Relaxed structures: HfPdGe

One point defect at a time was put into HfPdGe: Pd-on-Ge antisite; Ge-on-Pd antisite; Hf vacancy. The perfect cell has 36 atoms. Its lattice was held, and the atoms relaxed.

HfPdGe (P63mc), relaxed in PBEsol:
{"group": "P6_3mc", "cell": {"a": 4.254, "c": 6.521}, "sites": [["Ge", "2b", "1/3", "2/3", 0.7749], ["Hf", "2a", 0, 0, 0.4987], ["Pd", "2b", "1/3", "2/3", 0.1793]]}

A neutral Pd-on-Ge antisite in HfPdGe (P63mc), 36-atom cell, relaxed in r2SCAN:
{"group": "P31m", "cell": {"a": 7.394, "c": 13.259}, "sites": [["Ge", "1a", 0, 0, 0.8893], ["Ge", "2b", "1/3", "2/3", 0.3932], ["Ge", "2b", "1/3", "2/3", 0.8879], ["Ge", "3c", 0, 0.6579, 0.1399], ["Ge", "3c", 0, 0.6631, 0.6382], ["Hf", "3c", 0, 0.3101, 0.2503], ["Hf", "3c", 0, 0.3243, 0.4953], ["Hf", "3c", 0, 0.3314, 0.999], ["Hf", "3c", 0, 0.3337, 0.7488], ["Pd", "1a", 0, 0, 0.0891], ["Pd", "1a", 0, 0, 0.3849], ["Pd", "1a", 0, 0, 0.6009], ["Pd", "2b", "1/3", "2/3", 0.085], ["Pd", "2b", "1/3", "2/3", 0.5898], ["Pd", "3c", 0, 0.6397, 0.3374], ["Pd", "3c", 0, 0.6671, 0.8379]]}

A neutral Pd-on-Ge antisite in HfPdGe (P63mc), 36-atom cell, relaxed in PBEsol:
{"group": "P31m", "cell": {"a": 7.368, "c": 13.042}, "sites": [["Ge", "1a", 0, 0, 0.8877], ["Ge", "2b", "1/3", "2/3", 0.3918], ["Ge", "2b", "1/3", "2/3", 0.8864], ["Ge", "3c", 0, 0.6586, 0.1385], ["Ge", "3c", 0, 0.6629, 0.6365], ["Hf", "3c", 0, 0.3126, 0.25], ["Hf", "3c", 0, 0.3236, 0.4946], ["Hf", "3c", 0, 0.3313, 0.9987], ["Hf", "3c", 0, 0.3339, 0.7484], ["Pd", "1a", 0, 0, 0.0914], ["Pd", "1a", 0, 0, 0.3824], ["Pd", "1a", 0, 0, 0.6031], ["Pd", "2b", "1/3", "2/3", 0.0871], ["Pd", "2b", "1/3", "2/3", 0.5916], ["Pd", "3c", 0, 0.642, 0.3396], ["Pd", "3c", 0, 0.6673, 0.8397]]}

A neutral Ge-on-Pd antisite in HfPdGe (P63mc), 36-atom cell, relaxed in r2SCAN:
{"group": "P31m", "cell": {"a": 7.394, "c": 13.259}, "sites": [["Ge", "1a", 0, 0, 0.1406], ["Ge", "1a", 0, 0, 0.3875], ["Ge", "1a", 0, 0, 0.8718], ["Ge", "2b", "1/3", "2/3", 0.3866], ["Ge", "2b", "1/3", "2/3", 0.893], ["Ge", "3c", 0, 0.6521, 0.1292], ["Ge", "3c", 0, 0.6665, 0.6389], ["Hf", "3c", 0, 0.2961, 0.0002], ["Hf", "3c", 0, 0.3321, 0.2512], ["Hf", "3c", 0, 0.3329, 0.4985], ["Hf", "3c", 0, 0.335, 0.7489], ["Pd", "1a", 0, 0, 0.5855], ["Pd", "2b", "1/3", "2/3", 0.0865], ["Pd", "2b", "1/3", "2/3", 0.5854], ["Pd", "3c", 0, 0.6653, 0.337], ["Pd", "3c", 0, 0.6654, 0.8389]]}

A neutral Ge-on-Pd antisite in HfPdGe (P63mc), 36-atom cell, relaxed in PBEsol:
{"group": "P31m", "cell": {"a": 7.368, "c": 13.042}, "sites": [["Ge", "1a", 0, 0, 0.1396], ["Ge", "1a", 0, 0, 0.3867], ["Ge", "1a", 0, 0, 0.8694], ["Ge", "2b", "1/3", "2/3", 0.3851], ["Ge", "2b", "1/3", "2/3", 0.8919], ["Ge", "3c", 0, 0.6522, 0.1283], ["Ge", "3c", 0, 0.6665, 0.6376], ["Hf", "3c", 0, 0.2982, 0.9992], ["Hf", "3c", 0, 0.3328, 0.498], ["Hf", "3c", 0, 0.3336, 0.2501], ["Hf", "3c", 0, 0.3348, 0.7483], ["Pd", "1a", 0, 0, 0.5885], ["Pd", "2b", "1/3", "2/3", 0.0884], ["Pd", "2b", "1/3", "2/3", 0.5877], ["Pd", "3c", 0, 0.6647, 0.8416], ["Pd", "3c", 0, 0.6667, 0.3391]]}

A neutral Hf vacancy in HfPdGe (P63mc), 36-atom cell, relaxed in r2SCAN:
{"group": "P31m", "cell": {"a": 7.394, "c": 13.259}, "sites": [["Ge", "3c", 0, 0.3311, 0.1354], ["Ge", "3c", 0, 0.3319, 0.6402], ["Ge", "3c", 0, 0.6654, 0.3875], ["Ge", "3c", 0, 0.6825, 0.8958], ["Hf", "1a", 0, 0, 0.2359], ["Hf", "1a", 0, 0, 0.4973], ["Hf", "1a", 0, 0, 0.7559], ["Hf", "2b", "1/3", "2/3", 0.2473], ["Hf", "2b", "1/3", "2/3", 0.4989], ["Hf", "2b", "1/3", "2/3", 0.7487], ["Hf", "2b", "1/3", "2/3", 0.9939], ["Pd", "3c", 0, 0.331, 0.3377], ["Pd", "3c", 0, 0.3421, 0.8387], ["Pd", "3c", 0, 0.6631, 0.0949], ["Pd", "3c", 0, 0.6669, 0.5868]]}

A neutral Hf vacancy in HfPdGe (P63mc), 36-atom cell, relaxed in PBEsol:
{"group": "P31m", "cell": {"a": 7.368, "c": 13.042}, "sites": [["Ge", "3c", 0, 0.3314, 0.1336], ["Ge", "3c", 0, 0.332, 0.6385], ["Ge", "3c", 0, 0.6654, 0.3856], ["Ge", "3c", 0, 0.6832, 0.8952], ["Hf", "1a", 0, 0, 0.2358], ["Hf", "1a", 0, 0, 0.4971], ["Hf", "1a", 0, 0, 0.7549], ["Hf", "2b", "1/3", "2/3", 0.2473], ["Hf", "2b", "1/3", "2/3", 0.4985], ["Hf", "2b", "1/3", "2/3", 0.7482], ["Hf", "2b", "1/3", "2/3", 0.994], ["Pd", "3c", 0, 0.331, 0.3396], ["Pd", "3c", 0, 0.3424, 0.8403], ["Pd", "3c", 0, 0.6643, 0.0962], ["Pd", "3c", 0, 0.667, 0.5887]]}
